Relaxed structures: NiSi

In NiSi, one Ni atom in 16 was replaced by As or Sn. All runs used one cell of 32 atoms, in which the atoms and the lattice relaxed.

NiSi (P213), relaxed in GAM (VASP):
{"group": "P2_13", "cell": {"a": 4.412}, "sites": [["Ni", "4a", 0.1483, 0.8517, 0.3517], ["Si", "4a", 0.1515, 0.6515, 0.8485]]}

As substituting for Ni in NiSi (P213), 1 in 16, relaxed in r2SCAN (our DFT code):
{"group": "R3", "cell": {"a": 12.356, "c": 8.444}, "sites": [["As", "3a", 0, 0, 0.0454], ["Ni", "9b", 0.0083, 0.5008, 0.0945], ["Ni", "9b", 0.0181, 0.138, 0.6355], ["Ni", "9b", 0.0198, 0.63, 0.6618], ["Ni", "9b", 0.034, 0.2206, 0.9246], ["Ni", "9b", 0.1829, 0.4646, 0.0067], ["Si", "3a", 0, 0, 0.4238], ["Si", "9b", 0.0019, 0.383, 0.8519], ["Si", "9b", 0.0413, 0.8551, 0.2218], ["Si", "9b", 0.1411, 0.6988, 0.2139], ["Si", "9b", 0.1515, 0.1314, 0.8374], ["Si", "9b", 0.171, 0.3487, 0.7287]]}

As substituting for Ni in NiSi (P213), 1 in 16, relaxed in PBEsol (our DFT code):
{"group": "R3", "cell": {"a": 12.369, "c": 8.405}, "sites": [["As", "3a", 0, 0, 0.049], ["Ni", "9b", 0.0078, 0.5005, 0.0938], ["Ni", "9b", 0.0183, 0.1387, 0.6351], ["Ni", "9b", 0.0193, 0.6297, 0.6585], ["Ni", "9b", 0.0346, 0.2197, 0.9271], ["Ni", "9b", 0.1827, 0.4639, 0.0053], ["Si", "3a", 0, 0, 0.4226], ["Si", "9b", 0.0429, 0.856, 0.219], ["Si", "9b", 0.0477, 0.335, 0.1892], ["Si", "9b", 0.1408, 0.6979, 0.212], ["Si", "9b", 0.1505, 0.1301, 0.8378], ["Si", "9b", 0.172, 0.3504, 0.7317]]}

As substituting for Ni in NiSi (P213), 1 in 16, relaxed in GAM (VASP) (doubtful: this method may have relaxed the cell to another structure than the given one):
{"group": "R3", "cell": {"a": 12.496, "c": 7.813}, "sites": [["As", "3a", 0, 0, 0.0772], ["Ni", "9b", 0.0048, 0.5019, 0.1048], ["Ni", "9b", 0.0155, 0.632, 0.6381], ["Ni", "9b", 0.0176, 0.1351, 0.6339], ["Ni", "9b", 0.0365, 0.2186, 0.9578], ["Ni", "9b", 0.1813, 0.4635, 0.9762], ["Si", "3a", 0, 0, 0.4049], ["Si", "9b", 0.0502, 0.3488, 0.2004], ["Si", "9b", 0.0525, 0.8511, 0.2053], ["Si", "9b", 0.1429, 0.1243, 0.85], ["Si", "9b", 0.149, 0.7022, 0.2039], ["Si", "9b", 0.1701, 0.3412, 0.7357]]}

As substituting for Ni in NiSi (P213), 1 in 16, relaxed in HSE06 (our DFT code):
{"group": "R3", "cell": {"a": 12.35, "c": 8.439}, "sites": [["As", "3a", 0, 0, 0.0449], ["Ni", "9b", 0.0079, 0.5019, 0.095], ["Ni", "9b", 0.0177, 0.1372, 0.6359], ["Ni", "9b", 0.0204, 0.6315, 0.6622], ["Ni", "9b", 0.034, 0.2202, 0.9238], ["Ni", "9b", 0.1818, 0.4646, 0.0079], ["Si", "3a", 0, 0, 0.4242], ["Si", "9b", 0.0019, 0.3824, 0.8521], ["Si", "9b", 0.0401, 0.8546, 0.2232], ["Si", "9b", 0.1418, 0.699, 0.2124], ["Si", "9b", 0.1512, 0.1315, 0.8372], ["Si", "9b", 0.17, 0.3482, 0.7273]]}

Sn substituting for Ni in NiSi (P213), 1 in 16, relaxed in r2SCAN (our DFT code):
{"group": "R3", "cell": {"a": 12.246, "c": 8.886}, "sites": [["Ni", "9b", 0.0082, 0.496, 0.0915], ["Ni", "9b", 0.0127, 0.1349, 0.6303], ["Ni", "9b", 0.0237, 0.6339, 0.6859], ["Ni", "9b", 0.0369, 0.2208, 0.9086], ["Ni", "9b", 0.1828, 0.4624, 0.0179], ["Si", "3a", 0, 0, 0.4281], ["Si", "9b", 0.0108, 0.3908, 0.8484], ["Si", "9b", 0.0359, 0.8441, 0.2378], ["Si", "9b", 0.1352, 0.694, 0.2191], ["Si", "9b", 0.1558, 0.1378, 0.8272], ["Si", "9b", 0.1623, 0.3462, 0.7054], ["Sn", "3a", 0, 0, 0.0555]]}

Sn substituting for Ni in NiSi (P213), 1 in 16, relaxed in PBEsol (our DFT code):
{"group": "R3", "cell": {"a": 12.27, "c": 8.796}, "sites": [["Ni", "9b", 0.0076, 0.4955, 0.0896], ["Ni", "9b", 0.0137, 0.1366, 0.6302], ["Ni", "9b", 0.0231, 0.6331, 0.6805], ["Ni", "9b", 0.0365, 0.2195, 0.9125], ["Ni", "9b", 0.1825, 0.4616, 0.0144], ["Si", "3a", 0, 0, 0.4264], ["Si", "9b", 0.0056, 0.3859, 0.8527], ["Si", "9b", 0.0373, 0.8448, 0.234], ["Si", "9b", 0.1353, 0.6926, 0.2163], ["Si", "9b", 0.1549, 0.1365, 0.8281], ["Si", "9b", 0.1651, 0.3495, 0.7139], ["Sn", "3a", 0, 0, 0.0575]]}

Sn substituting for Ni in NiSi (P213), 1 in 16, relaxed in HSE06 (our DFT code):
{"group": "R3", "cell": {"a": 12.283, "c": 8.787}, "sites": [["Ni", "9b", 0.008, 0.4976, 0.0921], ["Ni", "9b", 0.0132, 0.1357, 0.6312], ["Ni", "9b", 0.0238, 0.6362, 0.6819], ["Ni", "9b", 0.0363, 0.2197, 0.9107], ["Ni", "9b", 0.1823, 0.4618, 0.0169], ["Si", "3a", 0, 0, 0.428], ["Si", "9b", 0.0089, 0.388, 0.8495], ["Si", "9b", 0.0366, 0.844, 0.2364], ["Si", "9b", 0.1375, 0.6944, 0.2157], ["Si", "9b", 0.1551, 0.1371, 0.827], ["Si", "9b", 0.1628, 0.3474, 0.7104], ["Sn", "3a", 0, 0, 0.0566]]}
